Magnetic moments of Co4ZnGa11 (P2/m)

The starting structure is Materials Project mp-1215609.

Method
VASP relaxed the atoms and the lattice in PBE, with PBE PAW potentials (Co, Zn, Ga_d), a 520 eV cutoff, Gaussian smearing of 0.1 eV and 4×4×4 k-points along the computed cell's own vectors. The spins are collinear and spin–orbit coupling is left out, so no moment has an orbital part. An atom's moment is the part within a sphere round it, so the atoms' moments needn't add up to the cell's.

Computing times, on virtual CPUs of a shared server
Method | k-points | Work | Runs | Total CPU time
PBE (VASP) | 4×4×4 | 1 cell of 16 atoms, relaxed | 5 | 2.4 h
A total includes any relaxation, mostly from another method's geometry, and further runs for band edges, spin states, other properties or references, whose cells and meshes can differ.

The PBE formation energy is against the pure elements, each relaxed by the same method, and has no fitted corrections. In a test on known compounds, such values lay typically 0.05 eV per atom from measured enthalpies, and over 0.18 in one case of ten. It doesn't show whether the crystal is stable against other compounds.

Structure
The crystal is monoclinic (P2/m). Its 16-atom cell in extended XYZ format, in Å:
16
Lattice="6.2622 0 -0.003 0 6.413 0 -0.0125 0 6.3171" pbc="T T T"
Co 0.962 3.207 5.332
Co 5.288 3.207 0.983
Co 2.138 0 2.225
Co 4.111 0 4.089
Zn 3.131 0 -0.002
Ga 2.184 4.893 4.17
Ga 4.066 4.893 2.144
Ga 0.965 1.627 0.947
Ga 5.284 1.627 5.367
Ga 4.066 1.52 2.144
Ga 2.184 1.52 4.17
Ga 5.284 4.786 5.367
Ga 0.965 4.786 0.947
Ga -0.006 3.207 3.159
Ga -0.006 0 3.159
Ga 3.131 3.207 -0.002

Spin moments in μB, in the same order of atoms:
PBE: 0.00 0.00 0.00 0.00 0.00 0.00 0.00 0.00 0.00 0.00 0.00 0.00 0.00 0.00 0.00 0.00

Results
Net spin moment of the 16-atom cell: PBE gives 0.00 μB
Formation energy: PBE gives −0.257 eV/atom
Volume: PBE gives 15.86 Å³ per atom

In PBE the state given has no atom with a moment of 0.1 μB or more, and no gap or one of under 0.1 eV. Its spins started with sizes of 2.5 μB on Co. The crystal was first relaxed from a start with parallel spins, and two other patterns of signs were then tried at that geometry. Both ended with much the same moments as the first. An order that wasn't tried may lie lower. The relaxation kept the symmetry of the atoms and their starting spins. Any distortions of under 0.02 Å were then averaged out.